Relaxed structures: VO2

In VO2, one O atom in 16 was replaced by F or Se. All runs used one cell of 24 atoms, in which the atoms and the lattice relaxed.

F substituting for O in VO2 (P42/mnm), 1 in 16, spin-polarized, relaxed in r2SCAN:
{"group": "Imm2", "cell": {"a": 6.368, "b": 11.451, "c": 6.517}, "sites": [["F", "2a", 0, 0, 0.1994], ["O", "2a", 0, 0, 0.8099], ["O", "2b", 0, 0.5, 0.2055], ["O", "2b", 0, 0.5, 0.8017], ["O", "4d", 0, 0.2468, 0.1983], ["O", "4d", 0, 0.2477, 0.7987], ["O", "8e", 0.2003, 0.3763, 0.5013], ["O", "8e", 0.2007, 0.1252, 0.5001], ["V", "2a", 0, 0, 0.5249], ["V", "2b", 0, 0.5, 0.5158], ["V", "4d", 0, 0.1383, 0.9808], ["V", "4d", 0, 0.2484, 0.4823], ["V", "4d", 0, 0.3816, 0.0086]]}

F substituting for O in VO2 (P42/mnm), 1 in 16, spin-polarized, relaxed in PBEsol:
{"group": "Imm2", "cell": {"a": 6.37, "b": 11.328, "c": 6.482}, "sites": [["F", "2a", 0, 0, 0.8017], ["O", "2a", 0, 0, 0.1907], ["O", "2b", 0, 0.5, 0.2003], ["O", "2b", 0, 0.5, 0.8], ["O", "4d", 0, 0.2496, 0.7992], ["O", "4d", 0, 0.251, 0.2052], ["O", "8e", 0.1994, 0.124, 0.4999], ["O", "8e", 0.2027, 0.3758, 0.501], ["V", "2a", 0, 0, 0.4701], ["V", "2b", 0, 0.5, 0.4914], ["V", "4d", 0, 0.1387, 0.0122], ["V", "4d", 0, 0.2504, 0.508], ["V", "4d", 0, 0.3778, 0.9964]]}

Se substituting for O in VO2 (P42/mnm), 1 in 16, spin-polarized, relaxed in PBEsol (doubtful):
{"group": "Imm2", "cell": {"a": 6.299, "b": 11.375, "c": 6.957}, "sites": [["O", "2a", 0, 0, 0.1894], ["O", "2b", 0, 0.5, 0.2143], ["O", "2b", 0, 0.5, 0.8033], ["O", "4d", 0, 0.2526, 0.813], ["O", "4d", 0, 0.2598, 0.2104], ["O", "8e", 0.1988, 0.3709, 0.5189], ["O", "8e", 0.2019, 0.1271, 0.4897], ["Se", "2a", 0, 0, 0.7869], ["V", "2a", 0, 0, 0.4307], ["V", "2b", 0, 0.5, 0.5363], ["V", "4d", 0, 0.1562, 0.9968], ["V", "4d", 0, 0.2505, 0.4693], ["V", "4d", 0, 0.3931, 0.0128]]}

Se substituting for O in VO2 (P42/mnm), 1 in 16, spin-polarized, relaxed in r2SCAN (second run):
{"group": "Imm2", "cell": {"a": 6.231, "b": 11.521, "c": 7.508}, "sites": [["O", "2a", 0, 0, 0.1887], ["O", "2b", 0, 0.5, 0.1827], ["O", "2b", 0, 0.5, 0.8199], ["O", "4d", 0, 0.2468, 0.8509], ["O", "4d", 0, 0.2617, 0.2039], ["O", "8e", 0.1898, 0.3731, 0.5258], ["O", "8e", 0.1931, 0.1266, 0.4769], ["Se", "2a", 0, 0, 0.7795], ["V", "2a", 0, 0, 0.4164], ["V", "2b", 0, 0.5, 0.5876], ["V", "4d", 0, 0.1405, 0.9982], ["V", "4d", 0, 0.2546, 0.4368], ["V", "4d", 0, 0.3852, 0.0173]]}
